Relaxed structures: MgTiS3

In MgTiS3, every Ti atom was replaced by Zr or Sn. Each began in the structure of MgTiS3, and the atoms and the lattice relaxed within its symmetry.

MgTiS3 (P1), relaxed in AM05 (SIESTA):
10
Lattice="3.5188 0.0065 -0.0097 0.0112 6.1207 -0.033 -1.7852 -0.2986 9.2037" pbc="T T T"
Ti 3.399 4.397 0.115
S 1.784 2.903 0.967
S 0.018 5.924 1.831
Mg 1.766 0.985 3.317
S 0.007 2.506 4.181
S 1.757 5.4 5.219
Ti 0.007 3.972 5.87
S 1.77 2.78 7.19
S -0.006 5.388 8.103
Mg 1.752 1.015 8.969

MgZrS3 (started in P1), relaxed in PBEsol (VASP) (doubtful: it relaxed to a cell whose proportions differ from the given one's by over 8%):
{"group": "Cm", "cell": {"a": 18.612, "b": 3.654, "c": 6.257, "beta": 90.88}, "sites": [["Mg", "2a", 0.1798, 0.5, 0.1891], ["Mg", "2a", 0.4895, 0.5, 0.2075], ["S", "2a", 0.0531, 0.5, 0.4577], ["S", "2a", 0.1045, 0, 0.993], ["S", "2a", 0.2224, 0, 0.4233], ["S", "2a", 0.2819, 0.5, 0.9216], ["S", "2a", 0.3931, 0.5, 0.4822], ["S", "2a", 0.4448, 0, 0.9314], ["Zr", "2a", 0.0129, 0, 0.7148], ["Zr", "2a", 0.318, 0, 0.6795]]}

MgZrS3 (P1), relaxed in AM05 (SIESTA):
10
Lattice="3.6728 0 -0.0001 0.0001 6.3156 0.0127 -1.837 -0.2333 9.3891" pbc="T T T"
Zr 0.001 4.512 0.243
S 1.836 2.897 0.996
S 0 6.23 1.956
Mg 1.837 1.094 3.396
S 0 2.578 4.185
S 1.836 5.66 5.329
Zr 0 4.134 5.986
S 1.836 2.878 7.386
S -0.001 5.658 8.364
Mg 1.834 1.087 9.179

MgSnS3 (started in P1), relaxed in PBEsol (VASP) (doubtful: it relaxed to a cell whose proportions differ from the given one's by over 8%):
{"group": "Cm", "cell": {"a": 18.702, "b": 3.712, "c": 6.261, "beta": 94.84}, "sites": [["Mg", "2a", 0.1871, 0.5, 0.1577], ["Mg", "2a", 0.4894, 0.5, 0.2119], ["S", "2a", 0.055, 0.5, 0.4788], ["S", "2a", 0.1021, 0, 0.0192], ["S", "2a", 0.2158, 0, 0.4082], ["S", "2a", 0.2896, 0.5, 0.9192], ["S", "2a", 0.3914, 0.5, 0.4782], ["S", "2a", 0.4429, 0, 0.9377], ["Sn", "2a", 0.0095, 0, 0.7159], ["Sn", "2a", 0.3173, 0, 0.6732]]}

MgSnS3 (P1), relaxed in AM05 (SIESTA):
10
Lattice="3.7566 0.0006 -0.0001 0.0008 6.3208 -0.1801 -1.8786 -0.5266 9.4179" pbc="T T T"
Sn 0 4.495 0.061
S 1.879 2.945 0.955
S 0 0.018 1.92
Mg 1.879 0.811 3.5
S 0 2.397 3.947
S 1.879 5.537 5.336
Sn 0.001 3.926 5.848
S 1.879 2.608 7.277
S 0 5.433 8.183
Mg 1.876 0.805 9.16

MgSnS3 (P1), held on the lattice of MgTiS3, relaxed in r2SCAN (VASP):
10
Lattice="3.5329 0.0044 -0.0064 0.0075 6.1211 -0.0745 -1.7834 -0.3598 9.2617" pbc="T T T"
Sn 0.005 4.38 0.099
S 1.772 2.836 1.006
S 0.009 6.022 1.891
Mg 1.768 0.86 3.407
S -0.001 2.457 3.868
S 1.756 5.51 5.311
Sn -0.01 3.868 5.76
S 1.755 2.604 7.195
S -0.011 5.469 8.132
Mg 1.75 0.944 9.16

MgSnS3 (P1), held on the lattice of MgTiS3, relaxed in PBEsol (VASP):
10
Lattice="3.4923 0.0054 -0.0084 0.0094 6.0483 -0.0066 -1.7684 -0.2549 9.1259" pbc="T T T"
Sn 0.006 4.28 0.167
S 1.752 2.71 1.056
S 0.01 5.9 1.988
Mg 1.747 0.958 3.336
S -0.002 2.602 3.743
S 1.732 5.614 5.354
Sn -0.013 3.92 5.704
S 1.733 2.621 7.101
S -0.015 5.459 8.06
Mg 1.725 0.978 9.039

MgSnS3 (P1), held on the lattice of MgTiS3, relaxed in AM05 (SIESTA):
10
Lattice="3.5188 0.0064 -0.0096 0.0109 6.1206 -0.033 -1.7849 -0.2986 9.2029" pbc="T T T"
Sn 0.008 4.326 0.15
S 1.767 2.74 1.057
S 0.01 5.987 1.973
Mg 1.759 0.942 3.392
S -0.004 2.634 3.725
S 1.744 5.663 5.411
Sn -0.014 3.933 5.725
S 1.745 2.615 7.134
S -0.016 5.473 8.102
Mg 1.736 0.949 9.1
